Crystal record: Hf4ZrN5 (Immm)

The starting structure is that of HfN (Fm-3m), with 1/5 of the Hf replaced by Zr in one ordered arrangement.

Method
Structure relaxed by PBE in the program VASP. Relaxed separately: the machine-learned potential MACE-MPA-0.

Computing times, on virtual CPUs of a shared server
Method | k-points | One run
PBE (VASP) | 10×10×10 | 9.1 min on 2 CPUs
MACE-MPA-0 | n/a | under 1 s on 1 CPU
One run is the wall time to compute the 10-atom cell from scratch, at fixed geometry with those k-points, plus any analysis of its bands, orbitals and charges, which differs between methods.

The density of states is a broadened average over interpolated bands, and can be 20% or more from the value at the Fermi level itself.

Structure
The crystal is orthorhombic (Immm). Its primitive cell in POSCAR format:
Hf4ZrN5
1.0
-3.2119 0 0
0 4.5454 0
1.606 -2.2727 -8.0509
N Zr Hf
5 1 4
Direct
0.6997 0.1997 0.3995
0.1031 0.6031 0.2061
0.5 0 0
0.8969 0.3969 0.7939
0.3003 0.8003 0.6005
0.5 0.5 0
0.7001 0.7001 0.4002
0.0994 0.0994 0.1988
0.9006 0.9006 0.8012
0.2999 0.2999 0.5998

Stability
At 0 K, MACE-MPA-0 finds no imaginary vibration in a supercell of 80 atoms.

Properties
Method | Formation energy (eV/atom) | Volume per atom (Å³) | Bulk modulus (GPa) | Density of states at E_F (states/eV per atom)
PBE | −1.757 | 11.75 | n/a | 0.30
MACE-MPA-0 | −1.805 | 11.77 | 273 | n/a

It has no band gap in PBE, and the states at the Fermi level are mainly Hf d.